Crystal record: Eu4YGa15 (R-3m)

The starting structure is that of Er4YAl15 (R-3m), with Er replaced by Eu, and Al replaced by Ga.

VASP relaxed the atoms and the lattice in PBE+U, with PBE PAW potentials (Ga_d, Y_sv, Eu), a 520 eV cutoff, Gaussian smearing of 0.1 eV, U = 6 eV on Eu f and 5×5×5 k-points along the computed cell's own vectors. The spins are collinear and spin–orbit coupling is left out, so no moment has an orbital part. An atom's moment is the part within a sphere round it, so the atoms' moments needn't add up to the cell's. In a test, a search of spin orders like the one below ended with antiparallel spins for three in four known antiferromagnets, and with parallel ones for seven in eight ferromagnets.

Computing times, on virtual CPUs of a shared server
Method | k-points | Work | Runs | Total CPU time
PBE+U (VASP) | 5×5×5 | 1 cell of 20 atoms, relaxed | 7 | 43 h
A total includes any relaxation, mostly from another method's geometry, and further runs for band edges, spin states, other properties or references, whose cells and meshes can differ.

The PBE+U formation energy is against the pure elements, each relaxed by the same method, and has no fitted corrections. In a test on known compounds, such values lay typically 0.05 eV per atom from measured enthalpies, and over 0.18 in one case of ten. It doesn't show whether the crystal is stable against other compounds.

The crystal is trigonal (R-3m). Its 20-atom cell in fractional coordinates:
a, b, c = 6.397, 6.397, 12.67 Å; α, β, γ = 104.62°, 104.62°, 60°
Ga 0.1103 0.6491 0.4084
Ga 0.6491 0.6491 0.4084
Ga 0.6491 0.1103 0.4084
Ga 0.3509 0.8897 0.5916
Ga 0.3509 0.3509 0.5916
Ga 0.8897 0.3509 0.5916
Ga 0.4463 0.8697 0.1857
Ga 0.8697 0.8697 0.1857
Ga 0.8697 0.4463 0.1857
Ga 0.1303 0.5537 0.8143
Ga 0.1303 0.1303 0.8143
Ga 0.5537 0.1303 0.8143
Ga 0.5 0.5 0
Ga 0.5 0 0
Ga 0 0.5 0
Y 0 0 0
Eu 0.1239 0.1239 0.3718
Eu 0.8761 0.8761 0.6282
Eu 0.403 0.403 0.209
Eu 0.597 0.597 0.791

Spin moments in μB, in the same order of atoms:
PBE+U: 0.00 0.00 0.00 0.00 0.00 0.00 0.01 0.01 0.01 −0.01 −0.01 −0.01 0.00 0.00 0.00 0.00 6.69 −6.69 −6.69 6.69

Net spin moment of the 20-atom cell: PBE+U gives 0.00 μB
Formation energy: PBE+U gives −0.373 eV/atom
Volume: PBE+U gives 21.47 Å³ per atom

In PBE+U the state given has antiparallel spins that cancel, and no gap or one of under 0.1 eV. Its spins started with sizes of 7 μB on Eu. The crystal was first relaxed from a start with parallel spins, and two other patterns of signs were then tried at that geometry. The lower lay 4 meV per atom of Eu below the first state, so it was relaxed in its turn and is the one given. The first had parallel spins, with a net moment of 28.26 μB for this cell. So small a difference leaves the true order open. The relaxation kept the symmetry of the atoms and their starting spins. Any distortions of under 0.02 Å were then averaged out.